Relaxed structures: LuNbO4

In LuNbO4, one Nb atom in 4 was replaced by Na, Mn or Au. All runs used one cell of 24 atoms, in which the atoms and the lattice relaxed.

Na substituting for Nb in LuNbO4 (C2/c), 1 in 4, spin-polarized, relaxed in HSE06:
24
Lattice="0.0449 -5.5252 -3.5182 0.0449 5.5252 -3.5182 7.6276 0 -0.2881" pbc="T T T"
O 5.199 -0.496 -6.604
Lu 6.753 1.138 -6.409
O 0.679 -0.496 -5.925
O 2.849 -2.359 -4.703
O 6.494 3.101 -4.719
O 6.966 -2.424 -4.581
O 3.417 0.34 -4.637
Nb 1.132 -1.607 -4.489
Lu 4.879 -1.356 -4.496
Nb 4.701 3.918 -4.523
O 6.361 0.415 -4.29
O 2.984 3.166 -4.308
O 1.424 -0.387 -3.173
Nb 6.708 1.576 -2.891
O 0.795 2.381 -2.858
O 0.797 -2.929 -2.774
Na 2.894 -3.847 -2.747
O 4.991 -2.929 -2.719
Lu 2.894 1.402 -2.747
O 4.993 2.381 -2.636
O 4.364 -0.387 -2.32
O 7.055 0.415 -1.492
Lu 0.91 -1.356 -0.997
O 2.371 0.34 -0.856

Na substituting for Nb in LuNbO4 (C2/c), 1 in 4, spin-polarized, relaxed in PBEsol:
24
Lattice="0.0184 -5.4502 -3.5147 0.0184 5.4502 -3.5147 7.4307 0 -0.2324" pbc="T T T"
O 4.955 -0.423 -6.488
Lu 6.534 1.204 -6.354
O 0.683 -0.423 -5.988
O 2.76 -2.57 -4.602
O 6.76 -2.227 -4.623
O 6.29 3.223 -4.571
Nb 1.219 -1.495 -4.488
O 2.84 -0.046 -4.506
Nb 4.4 3.956 -4.473
Lu 4.693 -1.337 -4.447
O 2.859 2.88 -4.359
O 6.152 0.508 -4.279
O 1.194 -0.291 -3.006
O 0.75 -2.794 -2.803
Nb 6.516 1.631 -2.839
O 0.813 2.43 -2.847
Na 2.8 -4.041 -2.723
Lu 2.8 1.346 -2.723
O 4.851 -2.794 -2.644
O 4.788 2.43 -2.599
O 4.407 -0.291 -2.44
O 6.879 0.508 -1.4
Lu 0.908 -1.337 -0.999
O 2.761 -0.046 -0.94

Na substituting for Nb in LuNbO4 (C2/c), 1 in 4, spin-polarized, relaxed in r2SCAN:
24
Lattice="0.0312 -5.4981 -3.5149 0.0312 5.4981 -3.5149 7.6025 0 -0.2586" pbc="T T T"
O 5.151 -0.473 -6.571
Lu 6.707 1.169 -6.377
O 0.66 -0.473 -5.925
O 2.823 -2.371 -4.681
O 6.472 3.088 -4.684
O 6.91 -2.41 -4.556
O 3.339 0.301 -4.609
Nb 1.109 -1.589 -4.48
Lu 4.832 -1.346 -4.472
Nb 4.671 3.909 -4.501
O 6.322 0.404 -4.276
O 2.957 3.127 -4.3
O 1.388 -0.364 -3.142
Nb 6.676 1.562 -2.862
O 0.793 2.382 -2.853
Na 2.874 -3.852 -2.733
O 0.802 -2.912 -2.747
O 4.947 -2.912 -2.72
Lu 2.874 1.385 -2.733
O 4.956 2.382 -2.613
O 4.361 -0.364 -2.324
O 7.029 0.404 -1.449
Lu 0.917 -1.346 -0.994
O 2.41 0.301 -0.857

Na substituting for Nb in LuNbO4 (C2/c), 1 in 4, spin-polarized, relaxed in r2SCAN+rVV10:
24
Lattice="0.0288 -5.4753 -3.5006 0.0288 5.4753 -3.5006 7.5786 0 -0.2524" pbc="T T T"
O 5.128 -0.463 -6.537
Lu 6.682 1.17 -6.347
O 0.656 -0.463 -5.904
O 2.814 -2.367 -4.655
O 6.452 3.074 -4.669
O 3.307 0.289 -4.595
O 6.882 -2.401 -4.525
Nb 1.103 -1.58 -4.462
Nb 4.653 3.895 -4.479
Lu 4.811 -1.339 -4.449
O 6.304 0.396 -4.258
O 2.942 3.108 -4.285
O 1.376 -0.354 -3.119
Nb 6.653 1.555 -2.846
O 0.792 2.378 -2.838
Na 2.864 -3.841 -2.72
O 0.807 -2.903 -2.736
O 4.92 -2.903 -2.704
Lu 2.864 1.378 -2.72
O 4.935 2.378 -2.602
O 4.351 -0.354 -2.321
O 7.002 0.396 -1.435
Lu 0.916 -1.339 -0.991
O 2.42 0.289 -0.845

Mn substituting for Nb in LuNbO4 (C2/c), 1 in 4, spin-polarized, relaxed in HSE06:
24
Lattice="-0.008 -5.4586 -3.5404 -0.008 5.4586 -3.5404 7.3306 0 -0.1851" pbc="T T T"
O 4.956 -0.463 -6.606
Lu 6.4 1.293 -6.358
O 0.514 -0.463 -5.925
O 2.992 0.519 -4.892
O 6.205 3.057 -4.858
O 2.539 -2.245 -4.838
Lu 4.565 -1.35 -4.576
Nb 4.57 3.99 -4.558
Nb 0.908 -1.469 -4.432
Lu 0.913 4.108 -4.414
O 6.604 -2.402 -4.317
O 6.093 0.378 -4.296
O 2.939 3.214 -4.152
O 4.213 -3.137 -2.924
O 1.261 -0.418 -2.941
O 0.69 2.339 -2.891
Nb 6.408 1.43 -2.817
Mn 2.743 -4.002 -2.725
Lu 2.743 1.398 -2.725
O 4.796 2.339 -2.558
O 1.273 -3.137 -2.525
O 4.225 -0.418 -2.509
O 6.723 0.378 -1.339
O 2.494 0.519 -0.558

Mn substituting for Nb in LuNbO4 (C2/c), 1 in 4, spin-polarized, relaxed in PBEsol:
24
Lattice="0.0112 -5.4051 -3.4785 0.0112 5.4051 -3.4785 7.3836 0 -0.2219" pbc="T T T"
O 5.025 -0.446 -6.525
Lu 6.48 1.273 -6.282
O 0.552 -0.446 -5.816
O 3.038 0.508 -4.829
O 6.321 3.006 -4.763
O 2.633 -2.252 -4.721
Lu 4.63 -1.325 -4.522
Nb 4.617 3.891 -4.506
Nb 0.948 -1.514 -4.356
O 6.629 -2.399 -4.321
Lu 0.936 4.08 -4.341
O 6.154 0.365 -4.248
O 2.933 3.153 -4.141
O 4.321 -3.09 -2.856
O 1.3 -0.409 -2.893
Nb 6.469 1.476 -2.803
O 0.754 2.344 -2.787
Mn 2.777 -3.893 -2.692
Lu 2.777 1.367 -2.692
O 4.8 2.344 -2.597
O 1.234 -3.09 -2.528
O 4.254 -0.409 -2.491
O 6.784 0.365 -1.358
O 2.517 0.508 -0.555

Mn substituting for Nb in LuNbO4 (C2/c), 1 in 4, spin-polarized, relaxed in r2SCAN:
24
Lattice="-0.0135 -5.438 -3.5421 -0.0135 5.438 -3.5421 7.3182 0 -0.1737" pbc="T T T"
O 4.93 -0.449 -6.583
Lu 6.38 1.291 -6.351
O 0.511 -0.449 -5.945
O 2.976 0.505 -4.875
O 2.536 -2.243 -4.831
O 6.201 3.039 -4.85
Lu 4.549 -1.347 -4.567
Nb 4.56 3.983 -4.55
Nb 0.895 -1.455 -4.435
Lu 0.906 4.091 -4.418
O 6.572 -2.399 -4.31
O 6.091 0.359 -4.301
O 2.919 3.195 -4.154
O 4.217 -3.121 -2.92
O 1.25 -0.403 -2.927
O 0.693 2.34 -2.883
Nb 6.393 1.416 -2.809
Mn 2.734 -3.989 -2.722
Lu 2.734 1.393 -2.722
O 4.776 2.34 -2.561
O 1.251 -3.121 -2.524
O 4.218 -0.403 -2.517
O 6.696 0.359 -1.316
O 2.492 0.505 -0.568

Mn substituting for Nb in LuNbO4 (C2/c), 1 in 4, spin-polarized, relaxed in r2SCAN+rVV10:
24
Lattice="-0.0069 -5.4101 -3.5187 -0.0069 5.4101 -3.5187 7.3213 0 -0.1861" pbc="T T T"
O 4.941 -0.441 -6.551
Lu 6.394 1.284 -6.32
O 0.526 -0.441 -5.904
O 2.984 0.499 -4.852
O 2.558 -2.241 -4.788
O 6.224 3.016 -4.815
Lu 4.56 -1.336 -4.545
Nb 4.568 3.947 -4.529
Nb 0.906 -1.463 -4.408
Lu 0.913 4.074 -4.391
O 6.571 -2.394 -4.308
O 6.103 0.352 -4.281
O 2.915 3.169 -4.148
O 4.239 -3.1 -2.896
O 1.258 -0.397 -2.91
Nb 6.401 1.425 -2.802
O 0.709 2.337 -2.846
Mn 2.74 -3.95 -2.709
Lu 2.74 1.38 -2.709
O 4.771 2.337 -2.572
O 1.241 -3.1 -2.521
O 4.223 -0.397 -2.507
O 6.699 0.352 -1.323
O 2.496 0.499 -0.565

Au substituting for Nb in LuNbO4 (C2/c), 1 in 4, relaxed in HSE06:
24
Lattice="-0.1526 -5.3915 -3.8614 -0.1526 5.3915 -3.8614 6.8508 0 0.0992" pbc="T T T"
O 3.975 -0.357 -6.827
Au 2.302 0.877 -6.72
O 0.629 -0.357 -6.613
O 2.047 -2.206 -5.17
O 5.493 3.132 -5.119
Lu 0.703 3.951 -4.861
O 2.435 0.431 -4.788
Lu 4.053 -1.44 -4.718
Nb 0.66 -1.096 -4.745
O 5.761 0.337 -4.613
O 6.114 -2.26 -4.36
O 2.71 3.185 -4.409
O 0.389 2.285 -3.236
O 3.847 -3.163 -3.139
O 0.804 -0.356 -2.986
Lu 2.455 1.492 -2.859
Lu 5.88 -3.99 -2.809
Nb 5.88 1.097 -2.809
O 4.105 -0.356 -2.732
O 1.062 -3.163 -2.578
O 4.52 2.285 -2.482
Nb 4.249 -1.096 -0.973
O 5.998 0.337 -1.005
O 2.475 0.431 -0.93

Au substituting for Nb in LuNbO4 (C2/c), 1 in 4, relaxed in PBEsol:
24
Lattice="-0.1389 -5.3491 -3.8507 -0.1389 5.3491 -3.8507 6.8271 0 0.0754" pbc="T T T"
O 3.997 -0.351 -6.817
Au 2.317 0.886 -6.71
O 0.637 -0.351 -6.604
O 2.068 -2.214 -5.171
O 5.51 3.08 -5.127
O 2.439 0.413 -4.765
Lu 0.719 3.921 -4.847
Lu 4.054 -1.428 -4.723
Nb 0.673 -1.1 -4.727
O 5.753 0.323 -4.632
O 6.091 -2.269 -4.367
O 2.705 3.135 -4.4
O 0.407 2.292 -3.229
O 3.862 -3.098 -3.14
O 0.817 -0.339 -2.966
Lu 2.456 1.479 -2.86
Lu 5.87 -3.962 -2.822
O 4.095 -0.339 -2.754
Nb 5.87 1.09 -2.822
O 1.05 -3.098 -2.58
O 4.505 2.292 -2.491
Nb 4.239 -1.1 -0.993
O 5.986 0.323 -1.012
O 2.473 0.413 -0.954

Au substituting for Nb in LuNbO4 (C2/c), 1 in 4, relaxed in r2SCAN:
24
Lattice="-0.1415 -5.3772 -3.8581 -0.1415 5.3772 -3.8581 6.8634 0 0.0789" pbc="T T T"
O 4.019 -0.354 -6.833
Au 2.326 0.889 -6.722
O 0.633 -0.354 -6.611
O 2.078 -2.217 -5.176
O 5.534 3.104 -5.131
Lu 0.719 3.949 -4.855
O 2.468 0.42 -4.776
Lu 4.075 -1.428 -4.731
Nb 0.675 -1.113 -4.74
O 5.775 0.334 -4.632
O 6.123 -2.273 -4.377
O 2.715 3.16 -4.411
O 0.41 2.297 -3.231
O 3.878 -3.127 -3.148
O 0.822 -0.352 -2.982
Lu 2.468 1.484 -2.864
Lu 5.899 -3.985 -2.825
Nb 5.899 1.107 -2.825
O 4.113 -0.352 -2.746
O 1.057 -3.127 -2.58
O 4.525 2.297 -2.497
Nb 4.26 -1.113 -0.988
O 6.023 0.334 -1.017
O 2.467 0.42 -0.952

Au substituting for Nb in LuNbO4 (C2/c), 1 in 4, relaxed in r2SCAN+rVV10:
24
Lattice="-0.1385 -5.349 -3.8483 -0.1385 5.349 -3.8483 6.8443 0 0.074" pbc="T T T"
O 4.014 -0.352 -6.817
Au 2.324 0.888 -6.707
O 0.635 -0.352 -6.596
O 2.08 -2.214 -5.164
O 5.526 3.077 -5.119
O 2.463 0.416 -4.765
Lu 0.719 3.931 -4.841
Lu 4.068 -1.418 -4.725
Nb 0.677 -1.113 -4.726
O 5.763 0.329 -4.627
O 6.106 -2.272 -4.372
O 2.707 3.135 -4.402
O 0.413 2.296 -3.221
O 3.869 -3.099 -3.136
O 0.821 -0.345 -2.971
Lu 2.463 1.474 -2.858
Lu 5.885 -3.968 -2.821
Nb 5.885 1.104 -2.821
O 4.105 -0.345 -2.746
O 1.056 -3.099 -2.581
O 4.512 2.296 -2.496
Nb 4.249 -1.113 -0.991
O 6.007 0.329 -1.016
O 2.462 0.416 -0.952
